Relaxed structures: Al2InGaPSb3

In Al2InGaPSb3, every P atom was replaced by N or As. Each began in the structure of Al2InGaPSb3, and the atoms and the lattice relaxed within its symmetry.

Al2InGaPSb3 (Amm2), relaxed in AM05 (VASP):
{"group": "Amm2", "cell": {"a": 4.309, "b": 8.628, "c": 12.146}, "sites": [["Al", "4d", 0, 0.2291, 0.2573], ["Ga", "2b", 0.5, 0, 0.4907], ["In", "2b", 0.5, 0, 0.9975], ["P", "2a", 0, 0, 0.3776], ["Sb", "2a", 0, 0, 0.8601], ["Sb", "4e", 0.5, 0.244, 0.6297]]}

Al2InGaPSb3 (Amm2), relaxed in vdW-DF2 (VASP):
{"group": "Amm2", "cell": {"a": 4.473, "b": 8.908, "c": 12.667}, "sites": [["Al", "4d", 0, 0.2297, 0.2572], ["Ga", "2b", 0.5, 0, 0.4888], ["In", "2b", 0.5, 0, 0.9995], ["P", "2a", 0, 0, 0.3724], ["Sb", "2a", 0, 0, 0.8613], ["Sb", "4e", 0.5, 0.2441, 0.6318]]}

Al2InGaPSb3 (Amm2), relaxed in HISS+SOC (our DFT code):
{"group": "Amm2", "cell": {"a": 4.297, "b": 8.574, "c": 12.074}, "sites": [["Al", "4d", 0, 0.2331, 0.2564], ["Ga", "2b", 0.5, 0, 0.4906], ["In", "2b", 0.5, 0, 0.9984], ["P", "2a", 0, 0, 0.3754], ["Sb", "2a", 0, 0, 0.8639], ["Sb", "4e", 0.5, 0.2426, 0.6294]]}

Al2InGaPSb3 (Amm2), relaxed in LDA (CP2K):
{"group": "Amm2", "cell": {"a": 4.262, "b": 8.538, "c": 12.005}, "sites": [["Al", "4d", 0, 0.2303, 0.257], ["Ga", "2b", 0.5, 0, 0.4905], ["In", "2b", 0.5, 0, 0.9981], ["P", "2a", 0, 0, 0.3772], ["Sb", "2a", 0, 0, 0.8602], ["Sb", "4e", 0.5, 0.2434, 0.63]]}

Al2InGaNSb3 (Amm2), unstable to distortion according to a learned potential, relaxed in PBEsol (our DFT code):
{"group": "Amm2", "cell": {"a": 4.353, "b": 7.138, "c": 13.886}, "sites": [["Al", "4d", 0, 0.2258, 0.2689], ["Ga", "2b", 0.5, 0, 0.3985], ["In", "2b", 0.5, 0, 0.0188], ["N", "2a", 0, 0, 0.3263], ["Sb", "2a", 0, 0, 0.8971], ["Sb", "4e", 0.5, 0.2029, 0.6608]]}

Al2InGaNSb3 (Amm2), unstable to distortion according to a learned potential, relaxed in vdW-DF2 (VASP):
{"group": "Amm2", "cell": {"a": 4.523, "b": 7.403, "c": 14.715}, "sites": [["Al", "4d", 0, 0.2219, 0.2682], ["Ga", "2b", 0.5, 0, 0.4078], ["In", "2b", 0.5, 0, 0.0173], ["N", "2a", 0, 0, 0.3194], ["Sb", "2a", 0, 0, 0.8937], ["Sb", "4e", 0.5, 0.2044, 0.6628]]}

Al2InGaNSb3 (Amm2), unstable to distortion according to a learned potential, relaxed in HSE06 (VASP):
{"group": "Amm2", "cell": {"a": 4.365, "b": 7.121, "c": 14.126}, "sites": [["Al", "4d", 0, 0.2267, 0.269], ["Ga", "2b", 0.5, 0, 0.399], ["In", "2b", 0.5, 0, 0.019], ["N", "2a", 0, 0, 0.3222], ["Sb", "2a", 0, 0, 0.8978], ["Sb", "4e", 0.5, 0.2017, 0.6621]]}

Al2InGaNSb3 (Amm2), unstable to distortion according to a learned potential, relaxed in HISS+SOC (our DFT code):
{"group": "Amm2", "cell": {"a": 4.339, "b": 7.089, "c": 14.078}, "sites": [["Al", "4d", 0, 0.2269, 0.2692], ["Ga", "2b", 0.5, 0, 0.3997], ["In", "2b", 0.5, 0, 0.0191], ["N", "2a", 0, 0, 0.321], ["Sb", "2a", 0, 0, 0.8985], ["Sb", "4e", 0.5, 0.201, 0.6617]]}

Al2InGaAsSb3 (Amm2), relaxed in PBEsol (our DFT code):
{"group": "Amm2", "cell": {"a": 4.336, "b": 8.681, "c": 12.22}, "sites": [["Al", "4d", 0, 0.2359, 0.2548], ["As", "2a", 0, 0, 0.3772], ["Ga", "2b", 0.5, 0, 0.4937], ["In", "2b", 0.5, 0, 0.9987], ["Sb", "2a", 0, 0, 0.8621], ["Sb", "4e", 0.5, 0.2429, 0.6294]]}

Al2InGaAsSb3 (Amm2), relaxed in AM05 (VASP):
{"group": "Amm2", "cell": {"a": 4.349, "b": 8.704, "c": 12.267}, "sites": [["Al", "4d", 0, 0.2362, 0.2547], ["As", "2a", 0, 0, 0.3769], ["Ga", "2b", 0.5, 0, 0.4936], ["In", "2b", 0.5, 0, 0.9989], ["Sb", "2a", 0, 0, 0.8627], ["Sb", "4e", 0.5, 0.243, 0.6292]]}

Al2InGaAsSb3 (Amm2), relaxed in vdW-DF2 (VASP):
{"group": "Amm2", "cell": {"a": 4.525, "b": 9.011, "c": 12.768}, "sites": [["Al", "4d", 0, 0.238, 0.2543], ["As", "2a", 0, 0, 0.3733], ["Ga", "2b", 0.5, 0, 0.4937], ["In", "2b", 0.5, 0, 0.9989], ["Sb", "2a", 0, 0, 0.8632], ["Sb", "4e", 0.5, 0.2445, 0.6312]]}

Al2InGaAsSb3 (Amm2), relaxed in HSE06 (VASP):
{"group": "Amm2", "cell": {"a": 4.345, "b": 8.699, "c": 12.285}, "sites": [["Al", "4d", 0, 0.2371, 0.2547], ["As", "2a", 0, 0, 0.3758], ["Ga", "2b", 0.5, 0, 0.4933], ["In", "2b", 0.5, 0, 0.9994], ["Sb", "2a", 0, 0, 0.8632], ["Sb", "4e", 0.5, 0.2428, 0.6294]]}

Al2InGaAsSb3 (Amm2), relaxed in HISS+SOC (our DFT code):
{"group": "Amm2", "cell": {"a": 4.332, "b": 8.646, "c": 12.17}, "sites": [["Al", "4d", 0, 0.2388, 0.2541], ["As", "2a", 0, 0, 0.3761], ["Ga", "2b", 0.5, 0, 0.4947], ["In", "2b", 0.5, 0, 0.998], ["Sb", "2a", 0, 0, 0.8647], ["Sb", "4e", 0.5, 0.2434, 0.6292]]}

Al2InGaAsSb3 (Amm2), relaxed in LDA (CP2K):
{"group": "Amm2", "cell": {"a": 4.3, "b": 8.609, "c": 12.12}, "sites": [["Al", "4d", 0, 0.2369, 0.2545], ["As", "2a", 0, 0, 0.3766], ["Ga", "2b", 0.5, 0, 0.4937], ["In", "2b", 0.5, 0, 0.9991], ["Sb", "2a", 0, 0, 0.8625], ["Sb", "4e", 0.5, 0.2428, 0.6295]]}

Al2InGaAsSb3 (Amm2), held on the lattice of Al2InGaPSb3, relaxed in r2SCAN (our DFT code):
{"group": "Amm2", "cell": {"a": 4.315, "b": 8.634, "c": 12.168}, "sites": [["Al", "4d", 0, 0.2361, 0.2548], ["As", "2a", 0, 0, 0.3767], ["Ga", "2b", 0.5, 0, 0.4934], ["In", "2b", 0.5, 0, 0.999], ["Sb", "2a", 0, 0, 0.8621], ["Sb", "4e", 0.5, 0.2424, 0.6295]]}

Al2InGaAsSb3 (Amm2), held on the lattice of Al2InGaPSb3, relaxed in PBEsol (our DFT code):
{"group": "Amm2", "cell": {"a": 4.296, "b": 8.609, "c": 12.098}, "sites": [["Al", "4d", 0, 0.2347, 0.2549], ["As", "2a", 0, 0, 0.3782], ["Ga", "2b", 0.5, 0, 0.494], ["In", "2b", 0.5, 0, 0.9982], ["Sb", "2a", 0, 0, 0.8608], ["Sb", "4e", 0.5, 0.243, 0.6294]]}

Al2InGaAsSb3 (Amm2), held on the lattice of Al2InGaPSb3, relaxed in vdW-DF2 (VASP):
{"group": "Amm2", "cell": {"a": 4.472, "b": 8.911, "c": 12.665}, "sites": [["Al", "4d", 0, 0.2375, 0.2544], ["As", "2a", 0, 0, 0.3739], ["Ga", "2b", 0.5, 0, 0.4938], ["In", "2b", 0.5, 0, 0.9988], ["Sb", "2a", 0, 0, 0.8627], ["Sb", "4e", 0.5, 0.2441, 0.6311]]}

Al2InGaAsSb3 (Amm2), held on the lattice of Al2InGaPSb3, relaxed in HSE06 (VASP):
{"group": "Amm2", "cell": {"a": 4.307, "b": 8.624, "c": 12.173}, "sites": [["Al", "4d", 0, 0.2372, 0.2544], ["As", "2a", 0, 0, 0.3768], ["Ga", "2b", 0.5, 0, 0.4956], ["In", "2b", 0.5, 0, 0.9969], ["Sb", "2a", 0, 0, 0.8627], ["Sb", "4e", 0.5, 0.2444, 0.6295]]}

Al2InGaAsSb3 (Amm2), held on the lattice of Al2InGaPSb3, relaxed in HISS+SOC (our DFT code):
{"group": "Amm2", "cell": {"a": 4.298, "b": 8.578, "c": 12.079}, "sites": [["Al", "4d", 0, 0.2378, 0.2543], ["As", "2a", 0, 0, 0.3768], ["Ga", "2b", 0.5, 0, 0.4947], ["In", "2b", 0.5, 0, 0.9977], ["Sb", "2a", 0, 0, 0.8638], ["Sb", "4e", 0.5, 0.2434, 0.6292]]}
